Relaxed structures: NiSBr

In a sheet of NiSBr, every Ni atom was replaced by Co, Sb, Lu or Bi. Each began in the structure of NiSBr, and the atoms and the in-plane lattice relaxed within its symmetry.

A sheet of SbSBr, unstable to distortion according to a learned potential, relaxed in LDA (VASP):
6
Lattice="0 -5.3982 0 3.9132 0 0 0 0 18.6397" pbc="T T F"
Br 1.957 -2.699 6.293
Sb 0 -2.699 8.304
S 0 0 8.467
S 1.957 -2.699 10.173
Sb 1.957 0 10.336
Br 0 0 12.347

A sheet of LuSBr, relaxed in LDA (VASP):
6
Lattice="0 -5.1682 0 3.8394 0 0 0 0 18.8719" pbc="T T F"
Br 1.92 -2.584 6.461
Lu 0 -2.584 8.363
S 0 0 8.706
S 1.92 -2.584 10.166
Lu 1.92 0 10.509
Br 0 0 12.411

A sheet of BiSBr, relaxed in LDA (VASP):
6
Lattice="0 -5.4907 0 4.0428 0 0 0 0 19.2604" pbc="T T F"
Br 2.021 -2.745 6.435
Bi 0 -2.745 8.472
S 0 0 8.886
S 2.021 -2.745 10.374
Bi 2.021 0 10.788
Br 0 0 12.825

A sheet of SbSBr, held on the lattice of NiSBr, relaxed in LDA (VASP) (doubtful):
6
Lattice="0 -4.5399 0 3.3076 0 0 0 0 18.5638" pbc="T T F"
Br 1.654 -2.27 5.236
Sb 0 -2.27 7.508
S 0 0 8.728
S 1.654 -2.27 9.836
Sb 1.654 0 11.056
Br 0 0 13.327
